Relaxed structures: BaBi2O4

Sheets with different numbers of (0001) layers were taken from layered BaBi2O4, stacked as in the bulk. Indices refer to the conventional cell of the ordered crystal (R-3m). Each sheet stands free in vacuum, and its atoms and in-plane lattice relaxed.

BaBi2O4 (R-3m), relaxed in rVV10 (our DFT code):
{"group": "R-3m", "cell": {"a": 4.088, "c": 30.349}, "sites": [["Ba", "3a", 0, 0, 0], ["Bi", "6c", 0, 0, 0.2228], ["O", "6c", 0, 0, 0.114], ["O", "6c", 0, 0, 0.2908]]}

A sheet of BaBi2O4 (R-3m), 1 layer, relaxed in HSE06+D3 (VASP):
7
Lattice="4.0032 0 0 -2.0016 3.4668 0 0 0 19.9181" pbc="T T F"
O 0 0 6.646
Bi 0 2.311 6.643
O 0 2.311 8.648
Ba 0 0 9.959
O 2.002 1.156 11.27
O 0 0 13.272
Bi 2.002 1.156 13.275

A sheet of BaBi2O4 (R-3m), 1 layer, relaxed in rVV10 (our DFT code):
7
Lattice="4.0697 0 0 -2.0349 3.5245 0 0 0 19.9181" pbc="T T F"
O 0 0 6.56
Bi 0 2.35 6.607
O 0 2.35 8.66
Ba 0 0 9.959
O 2.035 1.175 11.258
Bi 2.035 1.175 13.311
O 0 0 13.358

A sheet of BaBi2O4 (R-3m), 1 layer, relaxed in r2SCAN+D3(BJ) (our DFT code):
7
Lattice="4.0147 0 0 -2.0073 3.4768 0 0 0 19.9181" pbc="T T F"
Bi 0 2.318 6.646
O 0 0 6.668
O 0 2.318 8.655
Ba 0 0 9.959
O 2.007 1.159 11.264
O 0 0 13.25
Bi 2.007 1.159 13.272

A sheet of BaBi2O4 (R-3m), 2 layers, relaxed in HSE06+D3 (VASP):
14
Lattice="4.0042 0 0 -2.0021 3.4678 0 0 0 30.0346" pbc="T T F"
O 0 0 6.508
Bi 0 2.312 6.507
O 0 2.312 8.511
Ba 0 0 9.823
O 2.002 1.156 11.135
Bi 2.002 1.156 13.142
O 0 0 13.161
Bi 0 0 16.892
O 2.002 1.156 16.873
O 0 0 18.9
Ba 2.002 1.156 20.212
O 0 2.312 21.523
O 2.002 1.156 23.526
Bi 0 2.312 23.528

A sheet of BaBi2O4 (R-3m), 2 layers, relaxed in rVV10 (our DFT code):
14
Lattice="4.078 0 0 -2.039 3.5316 0 0 0 30.0346" pbc="T T F"
O 0 0 6.547
Bi 0 2.354 6.594
O 0 2.354 8.646
Ba 0 0 9.94
O 2.039 1.177 11.239
Bi 2.039 1.177 13.304
O 0 0 13.41
O 2.039 1.177 16.624
Bi 0 0 16.73
O 0 0 18.795
Ba 2.039 1.177 20.094
O 0 2.354 21.388
Bi 0 2.354 23.441
O 2.039 1.177 23.487

A sheet of BaBi2O4 (R-3m), 2 layers, relaxed in r2SCAN+D3(BJ) (our DFT code):
14
Lattice="4.0198 0 0 -2.0099 3.4812 0 0 0 30.0346" pbc="T T F"
Bi 0 2.321 6.63
O 0 0 6.652
O 0 2.321 8.638
Ba 0 0 9.939
O 2.01 1.16 11.24
O 0 0 13.263
Bi 2.01 1.16 13.255
Bi 0 0 16.78
O 2.01 1.16 16.771
O 0 0 18.794
Ba 2.01 1.16 20.096
O 0 2.321 21.397
O 2.01 1.16 23.382
Bi 0 2.321 23.405

A sheet of BaBi2O4 (R-3m), 3 layers, relaxed in HSE06+D3 (VASP):
21
Lattice="4.0053 0 0 -2.0027 3.4687 0 0 0 40.1511" pbc="T T F"
O 0 0 6.362
Bi 0 2.312 6.361
O 0 2.312 8.365
Ba 0 0 9.677
O 2.003 1.156 10.988
O 0 0 13.014
Bi 2.003 1.156 12.996
O 2.003 1.156 16.738
Bi 0 0 16.757
O 0 0 18.764
Ba 2.003 1.156 20.076
O 0 2.312 21.387
O 2.003 1.156 23.413
Bi 0 2.312 23.394
O 0 2.312 27.137
Bi 2.003 1.156 27.155
O 2.003 1.156 29.163
Ba 0 2.312 30.474
O 0 0 31.786
Bi 0 0 33.79
O 0 2.312 33.789

A sheet of BaBi2O4 (R-3m), 3 layers, relaxed in rVV10 (our DFT code):
21
Lattice="4.081 0 0 -2.0405 3.5342 0 0 0 40.1511" pbc="T T F"
O 0 0 6.54
Bi 0 2.356 6.587
O 0 2.356 8.639
Ba 0 0 9.931
O 2.04 1.178 11.227
Bi 2.04 1.178 13.292
O 0 0 13.396
O 2.04 1.178 16.607
Bi 0 0 16.713
O 0 0 18.778
Ba 2.04 1.178 20.076
O 0 2.356 21.373
Bi 0 2.356 23.438
O 2.04 1.178 23.544
O 0 2.356 26.755
Bi 2.04 1.178 26.859
O 2.04 1.178 28.924
Ba 0 2.356 30.22
O 0 0 31.512
Bi 0 0 33.564
O 0 2.356 33.611

A sheet of BaBi2O4 (R-3m), 3 layers, relaxed in r2SCAN+D3(BJ) (our DFT code):
21
Lattice="4.0217 0 0 -2.0108 3.4829 0 0 0 40.1511" pbc="T T F"
O 0 0 6.644
Bi 0 2.322 6.622
O 0 2.322 8.63
Ba 0 0 9.929
O 2.011 1.161 11.229
Bi 2.011 1.161 13.243
O 0 0 13.252
Bi 0 0 16.762
O 2.011 1.161 16.754
O 0 0 18.776
Ba 2.011 1.161 20.076
O 0 2.322 21.375
O 2.011 1.161 23.397
Bi 0 2.322 23.389
Bi 2.011 1.161 26.908
O 0 2.322 26.899
O 2.011 1.161 28.922
Ba 0 2.322 30.222
O 0 0 31.522
Bi 0 0 33.529
O 0 2.322 33.507
